Computed properties of CdLaCuGa2 (I-4m2)

This crystal was modelled from MgLaCuGa2 (I-4m2) by replacing Mg by Cd.

How was it computed?
Structure relaxed by r2SCAN in our DFT code. Relaxed separately: PBEsol (our DFT code).

Computing times, on virtual CPUs of a shared AMD EPYC server
Method | k-points | One run
r2SCAN (our DFT code) | 9×9×9 | 55 s on 1 CPU
PBEsol (our DFT code) | 9×9×9 | 39 s on 1 CPU
LAK (VASP) | 9×9×9 | not given
HSE06 (our DFT code) | 7×7×7 | 61 s on 4 CPUs
One run is the wall time to compute the 5-atom cell from scratch, at fixed geometry with those k-points, plus any analysis of its bands, orbitals and charges, which differs between methods.

The plasma energy is the unscreened one, from the bands' slopes on the Fermi surface, which was sampled on a fine grid of its own, and not on the k-mesh. It is not the plasmon's energy, which is shifted by transitions between bands. Among metals that have been measured, Drude fits to optical data mostly come within 10% of such values for simple and noble metals. They are up to about 40% lower for transition metals and their compounds, and lower still for strongly correlated ones. The mean over directions is a root mean square. The resistivity is only the part that phonons cause in a perfect, ordered crystal, by the Boltzmann equation with harmonic phonons and no thermal expansion. In tests, half of 74 compounds measured 1.1 to 2 times r2SCAN's value, or 1.2 to 2.1 times PBEsol's, in part from their defects. A quarter measured more, carbides often several times as much, and a few about a third less than was computed. The mean over directions is the inverse of the mean conductivity, and is near a polycrystal's value.

Where are the atoms?
The crystal is tetragonal (I-4m2). Its primitive cell in extended XYZ format, in Å:
5
Lattice="0 -4.3638 0 -4.3638 0 0 2.1819 -2.1819 -5.3691" pbc="T T T"
Cd 0 -2.182 -2.685
Cu -2.182 -4.364 -2.685
Ga -2.182 -2.182 -1.241
Ga 0 -4.364 -4.128
La 0 0 0

What is known of its stability?
At 0 K, r2SCAN finds no imaginary vibration in a supercell of 135 atoms.

What does the calculation predict?
Property | r2SCAN | PBEsol
Formation energy (eV/atom) | −0.466 | −0.427
Volume per atom (Å³) | 20.45 | 19.83
Resistivity from phonons at 300 K (mean over directions), in μΩ cm | 15.6 | 15.0
Drude plasma energy (mean over directions), in eV | 5.41 | 5.30

It has no band gap in r2SCAN. It has none in HSE06 either.